PbBeSSe (Cm)

This crystal was derived from PbHgSSe (Cm; itself made from PbS by substitution) by replacing Hg by Be.

Method
We optimised the atoms and lattice with plane-wave PBEsol in GPAW, keeping the symmetry. We then ran the hybrid HSE06 (VASP) and r2SCAN (VASP) on the result.

Computing times, on virtual CPUs of a shared Intel Xeon server
Method | k-points | One run
PBEsol (GPAW) | 7×7×4 | 3.2 min on 4 CPUs
r2SCAN (VASP) | 7×7×4 | not given
HSE06 (VASP) | 4×4×2 | not given
One run is the wall time to compute the 8-atom cell from scratch, at fixed geometry with those k-points, plus any analysis of its bands, orbitals and charges, which differs between methods.

The cell's proportions changed by 24% as it relaxed. Spin-orbit coupling is left out of the properties listed below, though the crystal holds Pb. The formation energy's elemental references include the S8 molecule.

Structure
The crystal is monoclinic (Cm). Its primitive cell in extended XYZ format, in Å:
8
Lattice="7.5431 -1.8524 -0.6089 7.5431 1.8524 -0.6089 -1.961 0 6.8861" pbc="T T T"
S 11.955 0 3.598
S 6.929 0 5.702
Se 5.293 0 0.075
Se 1.653 0 3.277
Be -1.547 0 6.048
Be 3.39 0 4.732
Pb 11.076 0 0.619
Pb 7.15 0 2.818

Properties
Property | Method and value
Band gap (eV) | PBEsol gives 0.63, HSE06 gives 1.23, r2SCAN gives 0.99
Formation energy (eV/atom) | PBEsol gives −0.548
Volume per atom (Å³) | PBEsol gives 23.50
Harmonic-mean electron mass (m_e) | PBEsol gives 0.613, r2SCAN gives 0.640
Harmonic-mean hole mass (m_e) | PBEsol gives 0.56, r2SCAN gives 0.61

In PBEsol the gap is indirect; the valence edge is mainly Se p and S p; the conduction edge is mainly Pb p and Se p. The machine-learned potential MACE-MPA-0 has no result, as it relaxes the crystal to another structure.